Relaxed structures: Ni2MnSn

Films of Ni2MnSn with (110) faces were cut to different thicknesses. Each has the bulk's composition, and bare surfaces. The in-plane lattice was held at the bulk's, and all atoms relaxed.

The (110) surface of Ni2MnSn (Fm-3m), 4.3 Å film, spin-polarized, relaxed in PBE (Quantum ESPRESSO):
8
Lattice="4.2846 0 0 0 6.0594 0 0 0 15.1422" pbc="T T F"
Sn 2.142 3.03 6.24
Mn 2.142 0 6.477
Ni 0 1.514 6.716
Ni 0 4.546 6.716
Ni 2.142 1.516 8.426
Ni 2.142 4.544 8.426
Mn 0 3.03 8.665
Sn 0 0 8.902

The (110) surface of Ni2MnSn (Fm-3m), 6.4 Å film, spin-polarized, relaxed in PBE (Quantum ESPRESSO):
12
Lattice="4.2846 0 0 0 6.0594 0 0 0 17.2845" pbc="T T F"
Sn 2.142 3.03 6.288
Mn 2.142 0 6.557
Ni 0 1.561 6.636
Ni 0 4.499 6.636
Sn 0 0 8.642
Ni 2.142 1.618 8.642
Mn 0 3.03 8.642
Ni 2.142 4.442 8.642
Ni 0 1.561 10.649
Ni 0 4.499 10.649
Mn 2.142 0 10.728
Sn 2.142 3.03 10.996

The (110) surface of Ni2MnSn (Fm-3m), 8.6 Å film, spin-polarized, relaxed in PBE (Quantum ESPRESSO):
16
Lattice="4.2846 0 0 0 6.0594 0 0 0 19.4267" pbc="T T F"
Sn 2.142 3.03 6.191
Mn 2.142 0 6.526
Ni 0 1.621 6.703
Ni 0 4.438 6.703
Ni 2.142 1.611 8.522
Ni 2.142 4.448 8.522
Sn 0 0 8.683
Mn 0 3.03 8.756
Mn 2.142 0 10.67
Sn 2.142 3.03 10.744
Ni 0 1.418 10.905
Ni 0 4.641 10.905
Ni 2.142 1.408 12.723
Ni 2.142 4.651 12.723
Mn 0 3.03 12.901
Sn 0 0 13.235
